Trigonal BaPdZnAl from first principles

The starting structure is a calculated one from the Alexandria database (agm005192566).

Structure relaxed by PBEsol in our DFT code. Relaxed separately: the hybrid HSE06 (our DFT code).

Computing times, on virtual CPUs of a shared AMD EPYC server
Method | k-points | One run
PBEsol (our DFT code) | 11×11×11 | 67 s on 1 CPU
r2SCAN (our DFT code) | 11×11×11 | 1.8 min on 1 CPU
rMS-RPBEl (VASP) | 11×11×11 | not given
HSE06 (our DFT code) | 9×9×9 | 48 s on 6 CPUs
HSEsol+SOC (our DFT code) | 9×9×9 | 3.1 min on 16 CPUs
One run is the wall time to compute the 4-atom cell from scratch, at fixed geometry with those k-points, plus any analysis of its bands, orbitals and charges, which differs between methods.

The plasma energy is the unscreened one, from the bands' slopes on the Fermi surface, which was sampled on a fine grid of its own, and not on the k-mesh. It is not the plasmon's energy, which is shifted by transitions between bands. Among metals that have been measured, Drude fits to optical data mostly come within 10% of such values for simple and noble metals. They are up to about 40% lower for transition metals and their compounds, and lower still for strongly correlated ones. The mean over directions is a root mean square, and can be far from the value in any one direction: here the values in the basal plane and along c differ by a factor of up to 2.2. The resistivity is only the part that phonons cause in a perfect, ordered crystal, by the Boltzmann equation with harmonic phonons and no thermal expansion. In tests, half of 74 compounds measured 1.1 to 2 times r2SCAN's value, or 1.2 to 2.1 times PBEsol's, in part from their defects. A quarter measured more, carbides often several times as much, and a few about a third less than was computed. The mean over directions is the inverse of the mean conductivity, and is near a polycrystal's value. HSE06 tends to make a metal's bands too wide and its moments too large, so a GGA is often nearer to measurement.

data_BaPdZnAl
_symmetry_space_group_name_H-M 'R3m'
_symmetry_Int_Tables_number 160
_cell_length_a 4.354
_cell_length_b 4.354
_cell_length_c 17.546
_cell_angle_alpha 90
_cell_angle_beta 90
_cell_angle_gamma 120
loop_
_atom_site_label
_atom_site_fract_x
_atom_site_fract_y
_atom_site_fract_z
Al1 0 0 0.8066
Zn1 0 0 0.1918
Pd1 0 0 0.493
Ba1 0 0 0.9994

At 0 K, PBEsol finds no imaginary vibration in a supercell of 256 atoms, though r2SCAN in our DFT code finds an imaginary vibration in a supercell of 256 atoms, which may only come from too few k-points.

Property | Method and value
Formation energy (eV/atom) | PBEsol gives −0.471, HSE06 gives −0.555
Volume per atom (Å³) | PBEsol gives 24.01, HSE06 gives 25.28
Resistivity from phonons at 300 K (mean over directions), in μΩ cm | PBEsol gives 44.0
Drude plasma energy (mean over directions), in eV | PBEsol gives 4.97

It has no band gap in PBEsol. It has none in HSE06 or HSEsol+SOC either.